Relaxed structures: ZrSn3S8

A uniaxial stress strained ZrSn3S8 along [010]. Positive strain is tensile. Indices refer to the conventional cell of the ordered crystal (C2/m). On the hexagonal axes of the simpler crystal in which Zr and Sn aren't told apart, [010] is of the type <11-20>. The atoms and the rest of the lattice relaxed, so that the only stress is the imposed one.

ZrSn3S8 (C2/m), relaxed in optB88-vdW (CP2K):
{"group": "C2/m", "cell": {"a": 24.063, "b": 3.722, "c": 6.5, "beta": 104.6}, "sites": [["S", "4i", 0.0629, 0.5, 0.9041], ["S", "4i", 0.0632, 0, 0.3938], ["S", "4i", 0.1859, 0.5, 0.3575], ["S", "4i", 0.1861, 0, 0.856], ["Sn", "2d", 0, 0.5, 0.5], ["Sn", "4i", 0.2498, 0, 0.2491], ["Zr", "2a", 0, 0, 0]]}

ZrSn3S8 (C2/m), -0.5% uniaxial strain along [010], relaxed in PBE+D3(BJ) (VASP):
{"group": "C2/m", "cell": {"a": 23.927, "b": 3.637, "c": 6.377, "beta": 104.55}, "sites": [["S", "4i", 0.0637, 0, 0.3979], ["S", "4i", 0.0638, 0.5, 0.9013], ["S", "4i", 0.186, 0.5, 0.3571], ["S", "4i", 0.1862, 0, 0.856], ["Sn", "2d", 0, 0.5, 0.5], ["Sn", "4i", 0.2499, 0, 0.2492], ["Zr", "2a", 0, 0, 0]]}

ZrSn3S8 (C2/m), -0.5% uniaxial strain along [010], relaxed in optB88-vdW (CP2K):
{"group": "C2/m", "cell": {"a": 24.112, "b": 3.704, "c": 6.507, "beta": 104.65}, "sites": [["S", "4i", 0.0629, 0.5, 0.9042], ["S", "4i", 0.0632, 0, 0.394], ["S", "4i", 0.1859, 0.5, 0.3574], ["S", "4i", 0.1861, 0, 0.8558], ["Sn", "2d", 0, 0.5, 0.5], ["Sn", "4i", 0.2498, 0, 0.2491], ["Zr", "2a", 0, 0, 0]]}

ZrSn3S8 (C2/m), +0.5% uniaxial strain along [010], relaxed in PBE+D3(BJ) (VASP):
{"group": "C2/m", "cell": {"a": 23.845, "b": 3.673, "c": 6.362, "beta": 104.41}, "sites": [["S", "4i", 0.0637, 0, 0.3976], ["S", "4i", 0.0637, 0.5, 0.9011], ["S", "4i", 0.186, 0.5, 0.3574], ["S", "4i", 0.1862, 0, 0.8563], ["Sn", "2d", 0, 0.5, 0.5], ["Sn", "4i", 0.2499, 0, 0.2492], ["Zr", "2a", 0, 0, 0]]}

ZrSn3S8 (C2/m), +0.5% uniaxial strain along [010], relaxed in optB88-vdW (CP2K):
{"group": "C2/m", "cell": {"a": 24.015, "b": 3.741, "c": 6.493, "beta": 104.56}, "sites": [["S", "4i", 0.0628, 0.5, 0.904], ["S", "4i", 0.0632, 0, 0.3937], ["S", "4i", 0.1859, 0.5, 0.3577], ["S", "4i", 0.1861, 0, 0.8561], ["Sn", "2d", 0, 0.5, 0.5], ["Sn", "4i", 0.2498, 0, 0.2491], ["Zr", "2a", 0, 0, 0]]}

ZrSn3S8 (C2/m), +1% uniaxial strain along [010], relaxed in PBE+D3(BJ) (VASP):
{"group": "C2/m", "cell": {"a": 23.804, "b": 3.692, "c": 6.354, "beta": 104.35}, "sites": [["S", "4i", 0.0636, 0.5, 0.901], ["S", "4i", 0.0637, 0, 0.3975], ["S", "4i", 0.186, 0.5, 0.3576], ["S", "4i", 0.1862, 0, 0.8564], ["Sn", "2d", 0, 0.5, 0.5], ["Sn", "4i", 0.2499, 0, 0.2492], ["Zr", "2a", 0, 0, 0]]}

ZrSn3S8 (C2/m), +1% uniaxial strain along [010], relaxed in optB88-vdW (CP2K):
{"group": "C2/m", "cell": {"a": 23.964, "b": 3.76, "c": 6.486, "beta": 104.52}, "sites": [["S", "4i", 0.0628, 0.5, 0.9039], ["S", "4i", 0.0633, 0, 0.3935], ["S", "4i", 0.1858, 0.5, 0.3579], ["S", "4i", 0.186, 0, 0.8563], ["Sn", "2d", 0, 0.5, 0.5], ["Sn", "4i", 0.2498, 0, 0.2491], ["Zr", "2a", 0, 0, 0]]}

ZrSn3S8 (C2/m), +1% uniaxial strain along [010], other dimensions held, relaxed in PBE+D3(BJ) (VASP):
{"group": "C2/m", "cell": {"a": 23.908, "b": 3.692, "c": 6.371, "beta": 104.48}, "sites": [["S", "4i", 0.0633, 0.5, 0.9011], ["S", "4i", 0.0634, 0, 0.3977], ["S", "4i", 0.1863, 0.5, 0.3574], ["S", "4i", 0.1865, 0, 0.8563], ["Sn", "2d", 0, 0.5, 0.5], ["Sn", "4i", 0.2499, 0, 0.2493], ["Zr", "2a", 0, 0, 0]]}

ZrSn3S8 (C2/m), +1% uniaxial strain along [010], other dimensions held, relaxed in optB88-vdW (CP2K):
{"group": "C2/m", "cell": {"a": 24.06, "b": 3.76, "c": 6.501, "beta": 104.61}, "sites": [["S", "4i", 0.0625, 0.5, 0.9039], ["S", "4i", 0.063, 0, 0.3935], ["S", "4i", 0.1861, 0.5, 0.3577], ["S", "4i", 0.1863, 0, 0.8562], ["Sn", "2d", 0, 0.5, 0.5], ["Sn", "4i", 0.2498, 0, 0.2491], ["Zr", "2a", 0, 0, 0]]}
